Crystal record: CoPt4Zn (P4/mmm)

The starting structure is a calculated one from the Alexandria database (agm005862510).

Structure relaxed by PBEsol in the program VASP. Also run on that structure: the hybrid HSE06 (our DFT code) and PBEsol+SOC (VASP).

Computing times, on virtual CPUs of a shared AMD EPYC server
Method | k-points | One run
PBEsol (VASP) | 15×15×4 | not given
PBEsol+SOC (VASP) | 15×15×4 | not given
SCAN+rVV10 (VASP) | 15×15×4 | not given
r2SCAN (our DFT code) | 15×15×4 | 84 s on 1 CPU
HSE06 (our DFT code) | 12×12×3 | 55 s on 8 CPUs
HISS (our DFT code) | 12×12×3 | 53 s on 8 CPUs
PBEsol+DMFT (w2dynamics) | 18×18×4 | not given
One run is the wall time to compute the 6-atom cell from scratch, at fixed geometry with those k-points, plus any analysis of its bands, orbitals and charges, which differs between methods. DMFT's k-points and times are for primitive cells, which can have fewer atoms, and one run covers its bands and all the iterations of its loop.

The anisotropy is the energy with the spins across an axis, as a mean over such directions, less that with them along it. Here that axis is the crystal's main axis of symmetry. It is the spin-orbit part alone, with no dipolar or shape energy, for a perfectly ordered crystal at 0 K, from the magnetic force theorem on a finer k-mesh than the one listed (in the first method, 24×24×6). In tests on 17 metals, PBEsol gave the measured sign for 16, but came within a factor of two for only 10. HSE06 tends to make a metal's bands too wide and its moments too large, so a GGA is often nearer to measurement. The spins were started parallel, and another order may lie lower.

The crystal is tetragonal (P4/mmm). Its primitive cell in extended XYZ format, in Å:
6
Lattice="2.7356 0 0 0 2.7356 0 0 0 11.2046" pbc="T T T"
Co 0 0 0
Zn 1.368 1.368 5.602
Pt 0 0 3.785
Pt 0 0 7.42
Pt 1.368 1.368 1.733
Pt 1.368 1.368 9.471

Formation energy (eV/atom): PBEsol gives −0.227
Spin moment per atom (μB): PBEsol gives 0.44, HSE06 gives 0.43, PBEsol+SOC gives 0.42
Volume per atom (Å³): PBEsol gives 13.97
Magnetocrystalline anisotropy (positive for an easy axis), in meV/atom: PBEsol gives −0.029

It has no band gap in PBEsol, and the states at the Fermi level are mainly Pt d and Co d. It has none in HSE06 or HISS either. In our DFT code, PBEsol gives a magnetocrystalline anisotropy (positive for an easy axis) of −0.055 meV/atom. With levels on about a quarter more k-points along each axis than its usual fine mesh, PBEsol gives a magnetocrystalline anisotropy (positive for an easy axis) of −0.006 meV/atom. rVV10 in our DFT code disagrees on the volume per atom, giving 14.98 Å³. Dynamical mean-field theory (PBEsol+DMFT in w2dynamics; U = 7.3 eV and J = 0.88 eV on Co d) describes the paramagnet at 600 K. Such results depend on U and J. The paramagnet is a metal whose quasiparticles are damped, so its mass enhancement is rough. It has a mass enhancement of 2.4 and unscreened d moments of up to 1.4 μB.

At 0 K, PBEsol finds no imaginary vibration at the zone centre.